Relaxed structures: BaCaTi2O6

Biaxial strain was applied to BaCaTi2O6 in the (001) plane. Positive strain is tensile. Indices refer to the conventional cell of the ordered crystal (Amm2). The atoms and the rest of the lattice relaxed, so that the only stress is the imposed one.

BaCaTi2O6 (Amm2), unstable to distortion according to a learned potential, relaxed in r2SCAN (VASP):
{"group": "Amm2", "cell": {"a": 7.819, "b": 5.578, "c": 5.617}, "sites": [["Ba", "2b", 0.5, 0, 0.9983], ["Ca", "2a", 0, 0, 0.0334], ["O", "2a", 0, 0, 0.4718], ["O", "2b", 0.5, 0, 0.4887], ["O", "8f", 0.2369, 0.25, 0.2327], ["Ti", "4c", 0.2422, 0, 0.5096]]}

BaCaTi2O6 (Amm2), -0.5% biaxial strain in the (001) plane, relaxed in r2SCAN (VASP):
{"group": "Amm2", "cell": {"a": 7.779, "b": 5.55, "c": 5.636}, "sites": [["Ba", "2b", 0.5, 0, 0.9982], ["Ca", "2a", 0, 0, 0.0341], ["O", "2a", 0, 0, 0.471], ["O", "2b", 0.5, 0, 0.488], ["O", "8f", 0.237, 0.2499, 0.2328], ["Ti", "4c", 0.2424, 0, 0.5098]]}

BaCaTi2O6 (Amm2), -0.5% biaxial strain in the (001) plane, relaxed in PBE (GPAW):
{"group": "Amm2", "cell": {"a": 7.812, "b": 5.614, "c": 5.74}, "sites": [["Ba", "2b", 0.5, 0, 0.0005], ["Ca", "2a", 0, 0, 0.0488], ["O", "2a", 0, 0, 0.4652], ["O", "2b", 0.5, 0, 0.4853], ["O", "8f", 0.2373, 0.2498, 0.7279], ["Ti", "4c", 0.2425, 0, 0.5154]]}

BaCaTi2O6 (Amm2), -1% biaxial strain in the (001) plane, relaxed in r2SCAN (VASP):
{"group": "Amm2", "cell": {"a": 7.74, "b": 5.522, "c": 5.654}, "sites": [["Ba", "2b", 0.5, 0, 0.9981], ["Ca", "2a", 0, 0, 0.0347], ["O", "2a", 0, 0, 0.4702], ["O", "2b", 0.5, 0, 0.4874], ["O", "8f", 0.237, 0.2498, 0.233], ["Ti", "4c", 0.2426, 0, 0.5099]]}

BaCaTi2O6 (Amm2), -1.5% biaxial strain in the (001) plane, relaxed in r2SCAN (VASP):
{"group": "Amm2", "cell": {"a": 7.701, "b": 5.495, "c": 5.672}, "sites": [["Ba", "2b", 0.5, 0, 0.998], ["Ca", "2a", 0, 0, 0.0353], ["O", "2a", 0, 0, 0.4693], ["O", "2b", 0.5, 0, 0.4867], ["O", "8f", 0.237, 0.2497, 0.2332], ["Ti", "4c", 0.2427, 0, 0.5102]]}

BaCaTi2O6 (Amm2), -1.5% biaxial strain in the (001) plane, relaxed in PBE (GPAW):
{"group": "Amm2", "cell": {"a": 7.734, "b": 5.558, "c": 5.778}, "sites": [["Ba", "2b", 0.5, 0, 0.0002], ["Ca", "2a", 0, 0, 0.0497], ["O", "2a", 0, 0, 0.4638], ["O", "2b", 0.5, 0, 0.4837], ["O", "8f", 0.2373, 0.2499, 0.2284], ["Ti", "4c", 0.2429, 0, 0.5156]]}

BaCaTi2O6 (Amm2), -1.5% biaxial strain in the (001) plane, other dimensions held, relaxed in r2SCAN (VASP):
{"group": "Amm2", "cell": {"a": 7.701, "b": 5.495, "c": 5.616}, "sites": [["Ba", "2b", 0.5, 0, 0.9973], ["Ca", "2a", 0, 0, 0.029], ["O", "2a", 0, 0, 0.4721], ["O", "2b", 0.5, 0, 0.488], ["O", "8f", 0.2367, 0.2497, 0.2352], ["Ti", "4c", 0.2427, 0, 0.5076]]}

BaCaTi2O6 (Amm2), -1.5% biaxial strain in the (001) plane, other dimensions held, relaxed in PBE (GPAW):
{"group": "Amm2", "cell": {"a": 7.734, "b": 5.558, "c": 5.722}, "sites": [["Ba", "2b", 0.5, 0, 0.9995], ["Ca", "2a", 0, 0, 0.0444], ["O", "2a", 0, 0, 0.4652], ["O", "2b", 0.5, 0, 0.4848], ["O", "8f", 0.2371, 0.2498, 0.2301], ["Ti", "4c", 0.2427, 0, 0.5139]]}
